Relaxed structures: CoPt4

The outermost plane of Pt on both faces of a (10-11) film of CoPt4 was replaced by Ni, Pd or Ir. The film has 15 atoms in its cell. They relaxed, at the in-plane lattice that an earlier step gave it.

A (10-11) film of CoPt4, about 7 Å thick ({733} on the underlying cubic axes), spin-polarized, relaxed in PBEsol:
15
Lattice="11.2436 0.0021 0 -0.3302 2.7026 0 0 0 19.5642" pbc="T T F"
Pt 9.178 2.493 6.503
Pt 6.646 2.183 7.343
Pt 4.556 0.557 7.508
Co -0.121 1.357 7.679
Pt 2.015 0.246 8.392
Pt 8.853 1.081 8.774
Pt 6.398 0.782 9.778
Pt 3.854 1.842 9.786
Co 10.583 2.664 9.782
Pt 1.4 1.542 10.791
Pt 8.237 2.378 11.172
Co 10.373 1.267 11.885
Pt 5.696 2.067 12.057
Pt 3.606 0.441 12.222
Pt 1.074 0.131 13.061

A (10-11) film of CoPt4, about 7 Å thick ({733} on the underlying cubic axes), with Ni for the outermost Pt, spin-polarized, relaxed in PBEsol:
15
Lattice="11.2436 0.0021 0 -0.3302 2.7026 0 0 0 19.5568" pbc="T T F"
Ni 9.175 2.492 6.763
Pt 4.556 0.557 7.438
Pt 6.664 2.186 7.441
Co -0.159 1.352 7.717
Pt 2.01 0.245 8.342
Pt 8.837 1.08 8.777
Pt 3.863 1.843 9.708
Pt 6.39 0.781 9.849
Co 10.583 2.664 9.778
Pt 1.415 1.544 10.78
Pt 8.242 2.378 11.215
Co 10.411 1.272 11.84
Pt 3.588 0.438 12.116
Pt 5.696 2.067 12.119
Ni 1.078 0.132 12.794

A (10-11) film of CoPt4, about 7 Å thick ({733} on the underlying cubic axes), with Pd for the outermost Pt, spin-polarized, relaxed in PBEsol:
15
Lattice="11.2436 0.0021 0 -0.3302 2.7026 0 0 0 19.5568" pbc="T T F"
Pd 9.211 2.497 6.466
Pt 6.646 2.183 7.414
Pt 4.539 0.554 7.473
Co -0.117 1.357 7.711
Pt 2.013 0.246 8.403
Pt 8.855 1.082 8.731
Pt 6.393 0.781 9.806
Pt 3.859 1.843 9.751
Co 10.583 2.664 9.778
Pt 1.397 1.542 10.825
Pt 8.239 2.378 11.154
Co 10.369 1.267 11.846
Pt 3.606 0.441 12.143
Pt 5.714 2.069 12.084
Pd 1.041 0.127 13.091

A (10-11) film of CoPt4, about 7 Å thick ({733} on the underlying cubic axes), with Ir for the outermost Pt, spin-polarized, relaxed in PBEsol:
15
Lattice="11.2436 0.0021 0 -0.3302 2.7026 0 0 0 19.5568" pbc="T T F"
Ir 9.142 2.488 6.61
Pt 6.667 2.186 7.317
Pt 4.577 0.559 7.493
Co -0.147 1.353 7.663
Pt 2.021 0.247 8.35
Pt 8.847 1.081 8.821
Pt 6.392 0.781 9.794
Pt 3.86 1.843 9.763
Co 10.583 2.664 9.778
Pt 1.406 1.543 10.736
Pt 8.231 2.377 11.207
Co 10.4 1.27 11.894
Pt 5.675 2.065 12.064
Pt 3.585 0.438 12.239
Ir 1.11 0.136 12.947
